Computed properties of Mg5ZnSSe2Te3 (Pm)

Mg5ZnSSe2Te3 was derived from Zn6SSe2Te3 (Pm; itself made from ZnSe by substitution) by replacing 83.3% of the Zn by Mg in an ordered pattern.

Method
Our DFT code relaxed the cell in r2SCAN, with our DFT code's soft PAW datasets, plane waves to 500 eV, Gaussian smearing of 0.02 eV. That geometry also served for the hybrid HSE06 (VASP). A copy was also relaxed with PBEsol (our DFT code).

Computing times, on virtual CPUs of a shared AMD EPYC server
Method | k-points | One run
r2SCAN (our DFT code) | 4×6×3 | 2.1 min on 1 CPU
PBEsol (our DFT code) | 4×6×3 | 1.8 min on 1 CPU
r2SCAN+D4 (our DFT code) | 4×6×3 | 73 s on 1 CPU
r2SCAN-L (VASP) | 4×6×3 | not given
HSE06 (VASP) | 2×4×2 | not given
PBEsol0 (our DFT code) | 2×4×2 | 68 s on 2 CPUs
One run is the wall time to compute the 12-atom cell from scratch, at fixed geometry with those k-points, plus any analysis of its bands, orbitals and charges, which differs between methods.

Spin-orbit coupling is left out of the properties listed below, though the crystal holds Te. The formation energy's elemental references include the S8 molecule.

Structure
data_Mg5ZnSSe2Te3
_symmetry_space_group_name_H-M 'Pm'
_symmetry_Int_Tables_number 6
_cell_length_a 7.475
_cell_length_b 4.317
_cell_length_c 10.535
_cell_angle_alpha 90
_cell_angle_beta 90.85
_cell_angle_gamma 90
loop_
_atom_site_label
_atom_site_fract_x
_atom_site_fract_y
_atom_site_fract_z
S1 0.17 0.5 0.0988
Mg1 0.0248 0 0.0325
Mg2 0.4619 0.5 0.9848
Mg3 0.6486 0 0.3317
Mg4 0.8273 0.5 0.6813
Zn1 0.1795 0.5 0.3238
Mg5 0.3462 0 0.6489
Se1 0.3215 0 0.4032
Se2 0.4942 0.5 0.7374
Te1 0.6569 0 0.0718
Te2 0.849 0.5 0.4169
Te3 0.0202 0 0.7691

Properties
Property | r2SCAN | HSE06 | PBEsol
Band gap (eV) | 2.18 | 2.53 | 1.57
Formation energy (eV/atom) | −1.154 | n/a | −0.930
Volume per atom (Å³) | 28.32 | n/a | 27.95
Mean static permittivity | 7.8 | n/a | 8.5

In r2SCAN the gap is nearly direct; the valence edge is mainly Te p.

Stability
At 0 K, r2SCAN finds no imaginary vibration at the zone centre. Its r2SCAN energy of mixing from Zn6SSe2Te3 and Mg6SSe2Te3 in the Pm structure is +20 meV/atom.